Relaxed structures: NbN

In NbN, every N atom was replaced by C or As. Each began in the structure of NbN, and the atoms and the lattice relaxed within its symmetry.

NbN (P63/mmc), relaxed in LDA (SIESTA):
{"group": "P6_3/mmc", "cell": {"a": 2.947, "c": 5.5}, "sites": [["N", "2a", 0, 0, 0], ["Nb", "2c", "1/3", "2/3", 0.25]]}

NbC (P63/mmc), relaxed in PBE (Quantum ESPRESSO):
{"group": "P6_3/mmc", "cell": {"a": 3.116, "c": 5.343}, "sites": [["C", "2a", 0, 0, 0], ["Nb", "2c", "1/3", "2/3", 0.25]]}

NbC (P63/mmc), relaxed in PBEsol (VASP):
{"group": "P6_3/mmc", "cell": {"a": 3.112, "c": 5.322}, "sites": [["C", "2a", 0, 0, 0], ["Nb", "2c", "1/3", "2/3", 0.25]]}

NbC (P63/mmc), relaxed in r2SCAN (GPAW):
{"group": "P6_3/mmc", "cell": {"a": 3.109, "c": 5.345}, "sites": [["C", "2a", 0, 0, 0], ["Nb", "2c", "1/3", "2/3", 0.25]]}

NbC (P63/mmc), relaxed in LDA (SIESTA):
{"group": "P6_3/mmc", "cell": {"a": 3.082, "c": 5.286}, "sites": [["C", "2a", 0, 0, 0], ["Nb", "2c", "1/3", "2/3", 0.25]]}

NbAs (P63/mmc), unstable to distortion according to a learned potential, relaxed in PBE (Quantum ESPRESSO):
{"group": "P6_3/mmc", "cell": {"a": 3.439, "c": 7.028}, "sites": [["As", "2a", 0, 0, 0], ["Nb", "2c", "1/3", "2/3", 0.25]]}

NbAs (P63/mmc), unstable to distortion according to a learned potential, relaxed in r2SCAN (GPAW):
{"group": "P6_3/mmc", "cell": {"a": 3.451, "c": 6.921}, "sites": [["As", "2a", 0, 0, 0], ["Nb", "2c", "1/3", "2/3", 0.25]]}

NbC (P63/mmc), held on the lattice of NbN, relaxed in PBE (Quantum ESPRESSO):
{"group": "P6_3/mmc", "cell": {"a": 2.982, "c": 5.566}, "sites": [["C", "2a", 0, 0, 0], ["Nb", "2c", "1/3", "2/3", 0.25]]}

NbC (P63/mmc), held on the lattice of NbN, relaxed in PBEsol (VASP):
{"group": "P6_3/mmc", "cell": {"a": 2.976, "c": 5.553}, "sites": [["C", "2a", 0, 0, 0], ["Nb", "2c", "1/3", "2/3", 0.25]]}

NbC (P63/mmc), held on the lattice of NbN, relaxed in r2SCAN (GPAW):
{"group": "P6_3/mmc", "cell": {"a": 2.966, "c": 5.571}, "sites": [["C", "2a", 0, 0, 0], ["Nb", "2c", "1/3", "2/3", 0.25]]}

NbC (P63/mmc), held on the lattice of NbN, relaxed in LDA (SIESTA):
{"group": "P6_3/mmc", "cell": {"a": 2.947, "c": 5.5}, "sites": [["C", "2a", 0, 0, 0], ["Nb", "2c", "1/3", "2/3", 0.25]]}
